Relaxed structures: ScAlN2

Biaxial strain was applied to ScAlN2 in the (001) plane. Positive strain is tensile. Indices refer to the conventional cell of the ordered crystal (C2/m). On the cubic axes of the simpler crystal in which Al and Sc aren't told apart, (001) is of the type {311}. The atoms and the rest of the lattice relaxed, so that the only stress is the imposed one.

ScAlN2 (C2/m), +1% biaxial strain in the (001) plane, relaxed in PBEsol (VASP):
{"group": "C2/m", "cell": {"a": 10.135, "b": 3.055, "c": 5.239, "beta": 99.89}, "sites": [["Al", "4i", 0.1272, 0, 0.3768], ["N", "2a", 0, 0, 0], ["N", "2d", 0, 0.5, 0.5], ["N", "4i", 0.2449, 0.5, 0.2697], ["Sc", "4i", 0.1251, 0.5, 0.869]]}

ScAlN2 (C2/m), +1% biaxial strain in the (001) plane, relaxed in LDA (CP2K):
{"group": "C2/m", "cell": {"a": 10.043, "b": 3.027, "c": 5.186, "beta": 99.88}, "sites": [["Al", "4i", 0.127, 0, 0.3762], ["N", "2a", 0, 0, 0], ["N", "2d", 0, 0.5, 0.5], ["N", "4i", 0.2451, 0.5, 0.2693], ["Sc", "4i", 0.1253, 0.5, 0.8689]]}

ScAlN2 (C2/m), +2% biaxial strain in the (001) plane, relaxed in PBEsol (VASP):
{"group": "C2/m", "cell": {"a": 10.235, "b": 3.085, "c": 5.215, "beta": 100.34}, "sites": [["Al", "4i", 0.1274, 0, 0.3761], ["N", "2a", 0, 0, 0], ["N", "2d", 0, 0.5, 0.5], ["N", "4i", 0.2456, 0.5, 0.2697], ["Sc", "4i", 0.125, 0.5, 0.8697]]}

ScAlN2 (C2/m), +2% biaxial strain in the (001) plane, relaxed in LDA (CP2K):
{"group": "C2/m", "cell": {"a": 10.142, "b": 3.057, "c": 5.163, "beta": 100.34}, "sites": [["Al", "4i", 0.1271, 0, 0.3756], ["N", "2a", 0, 0, 0], ["N", "2d", 0, 0.5, 0.5], ["N", "4i", 0.2459, 0.5, 0.2693], ["Sc", "4i", 0.1252, 0.5, 0.8696]]}

ScAlN2 (C2/m), +3% biaxial strain in the (001) plane, relaxed in PBEsol (VASP):
{"group": "C2/m", "cell": {"a": 10.336, "b": 3.115, "c": 5.193, "beta": 100.85}, "sites": [["Al", "4i", 0.1276, 0, 0.3756], ["N", "2a", 0, 0, 0], ["N", "2d", 0, 0.5, 0.5], ["N", "4i", 0.2464, 0.5, 0.2698], ["Sc", "4i", 0.1248, 0.5, 0.8704]]}

ScAlN2 (C2/m), +3% biaxial strain in the (001) plane, relaxed in LDA (CP2K):
{"group": "C2/m", "cell": {"a": 10.242, "b": 3.087, "c": 5.142, "beta": 100.82}, "sites": [["Al", "4i", 0.1273, 0, 0.375], ["N", "2a", 0, 0, 0], ["N", "2d", 0, 0.5, 0.5], ["N", "4i", 0.2467, 0.5, 0.2694], ["Sc", "4i", 0.1251, 0.5, 0.8702]]}

ScAlN2 (C2/m), +3% biaxial strain in the (001) plane, other dimensions held, relaxed in PBEsol (VASP):
{"group": "C2/m", "cell": {"a": 10.335, "b": 3.115, "c": 5.27, "beta": 99.75}, "sites": [["Al", "4i", 0.1283, 0, 0.3769], ["N", "2a", 0, 0, 0], ["N", "2d", 0, 0.5, 0.5], ["N", "4i", 0.2455, 0.5, 0.2693], ["Sc", "4i", 0.1243, 0.5, 0.8688]]}

ScAlN2 (C2/m), +3% biaxial strain in the (001) plane, other dimensions held, relaxed in LDA (CP2K):
{"group": "C2/m", "cell": {"a": 10.241, "b": 3.087, "c": 5.217, "beta": 99.74}, "sites": [["Al", "4i", 0.1279, 0, 0.3761], ["N", "2a", 0, 0, 0], ["N", "2d", 0, 0.5, 0.5], ["N", "4i", 0.2457, 0.5, 0.2688], ["Sc", "4i", 0.1246, 0.5, 0.8687]]}
